Relaxed structures: FePtPd2

One point defect at a time was put into FePtPd2: Pd-on-Fe antisite; Pt vacancy. The perfect cell has 32 atoms. Its lattice was held, and the atoms relaxed.

FePtPd2 (P4/mmm), spin-polarized, relaxed in PBEsol (Quantum ESPRESSO):
{"group": "P4/mmm", "cell": {"a": 3.824, "c": 3.861}, "sites": [["Fe", "1a", 0, 0, 0], ["Pd", "2e", 0, 0.5, 0.5], ["Pt", "1c", 0.5, 0.5, 0]]}

A neutral Pd-on-Fe antisite in FePtPd2 (P4/mmm), 32-atom cell, spin-polarized, relaxed in PBEsol (Quantum ESPRESSO):
{"group": "I4/mmm", "cell": {"a": 10.816, "c": 7.721}, "sites": [["Fe", "2b", 0, 0, 0.5], ["Fe", "4c", 0, 0.5, 0], ["Fe", "8h", 0.2496, 0.2496, 0.5], ["Pd", "2a", 0, 0, 0], ["Pd", "16k", 0.1247, 0.3753, 0.25], ["Pd", "16m", 0.1266, 0.1266, 0.2531], ["Pt", "8i", 0, 0.2538, 0], ["Pt", "8j", 0, 0.2509, 0.5]]}

A neutral Pd-on-Fe antisite in FePtPd2 (P4/mmm), 32-atom cell, spin-polarized, relaxed in r2SCAN (VASP):
{"group": "I4/mmm", "cell": {"a": 10.886, "c": 7.833}, "sites": [["Fe", "2b", 0, 0, 0.5], ["Fe", "4c", 0, 0.5, 0], ["Fe", "8h", 0.2494, 0.2494, 0.5], ["Pd", "2a", 0, 0, 0], ["Pd", "16k", 0.1246, 0.3754, 0.25], ["Pd", "16m", 0.1267, 0.1267, 0.2528], ["Pt", "8i", 0, 0.2543, 0], ["Pt", "8j", 0, 0.2509, 0.5]]}

A neutral Pt vacancy in FePtPd2 (P4/mmm), 32-atom cell, spin-polarized, relaxed in PBEsol (Quantum ESPRESSO):
{"group": "I4/mmm", "cell": {"a": 10.816, "c": 7.721}, "sites": [["Fe", "8i", 0, 0.2494, 0], ["Fe", "8j", 0, 0.2482, 0.5], ["Pd", "16k", 0.1257, 0.3743, 0.25], ["Pd", "16m", 0.123, 0.123, 0.2409], ["Pt", "2b", 0, 0, 0.5], ["Pt", "4c", 0, 0.5, 0], ["Pt", "8h", 0.249, 0.249, 0.5]]}

A neutral Pt vacancy in FePtPd2 (P4/mmm), 32-atom cell, spin-polarized, relaxed in r2SCAN (VASP):
{"group": "I4/mmm", "cell": {"a": 10.886, "c": 7.833}, "sites": [["Fe", "8i", 0, 0.2495, 0], ["Fe", "8j", 0, 0.2488, 0.5], ["Pd", "16k", 0.1256, 0.3744, 0.25], ["Pd", "16m", 0.1231, 0.1231, 0.2427], ["Pt", "2b", 0, 0, 0.5], ["Pt", "4c", 0, 0.5, 0], ["Pt", "8h", 0.2495, 0.2495, 0]]}
